Li4Ge2Se5S (P1)

Li4Ge2Se5S was modelled from Cu2GeS3 (Cc) by replacing Cu by Li, then replacing 83.3% of the S by Se in an ordered pattern.

Method
GPAW relaxed the cell in PBE, with GPAW's PBE PAW data sets, plane waves to 400 eV, Gaussian smearing of 0.02 eV. That geometry also served for r2SCAN (our DFT code). A copy was also relaxed with the machine-learned potential PET-MAD-S 1.6.

Computing times, on virtual CPUs of a shared Intel Xeon (Granite Rapids) server
Method | k-points | One run
PBE (GPAW) | 4×4×4 | 2 min on 2 CPUs
r2SCAN (our DFT code) | 4×4×4 | not given
PET-MAD-S 1.6 | n/a | under 1 s on 1 CPU
One run is the wall time to compute the 12-atom cell from scratch, at fixed geometry with those k-points, plus any analysis of its bands, orbitals and charges, which differs between methods.

The formation energy's elemental references include the S8 molecule.

Structure
data_Li4Ge2Se5S
_symmetry_space_group_name_H-M 'P1'
_symmetry_Int_Tables_number 1
_cell_length_a 6.731
_cell_length_b 6.912
_cell_length_c 7.195
_cell_angle_alpha 61.31
_cell_angle_beta 83.95
_cell_angle_gamma 75.92
loop_
_atom_site_label
_atom_site_fract_x
_atom_site_fract_y
_atom_site_fract_z
Se1 0.4871 0.2666 0.4693
Se2 0.9856 0.7351 0.5367
Se3 0.4618 0.9288 0.1653
Se4 0.9592 0.0928 0.837
S1 0.0202 0.4172 0.1401
Se5 0.5121 0.5722 0.8563
Li1 0.8561 0.786 0.1875
Li2 0.8712 0.1414 0.4788
Li3 0.3475 0.9933 0.8139
Li4 0.3639 0.6203 0.5077
Ge1 0.8871 0.4386 0.8409
Ge2 0.3784 0.2758 0.1666

Properties
Method | Band gap (eV) | Formation energy (eV/atom) | Volume per atom (Å³) | Bulk modulus (GPa)
PBE | 1.64 | −0.803 | 23.73 | n/a
PET-MAD-S 1.6 | n/a | −0.925 | 23.12 | 31
r2SCAN | 2.01 | n/a | n/a | n/a

In PBE the gap is direct; the valence edge is mainly Se p.

Stability
At 0 K, PET-MAD-S 1.6 finds no imaginary vibration in a supercell of 24 atoms. Its PBE energy of mixing from Li2GeS3 and Li2GeSe3 in the Cc structure is +11 meV/atom.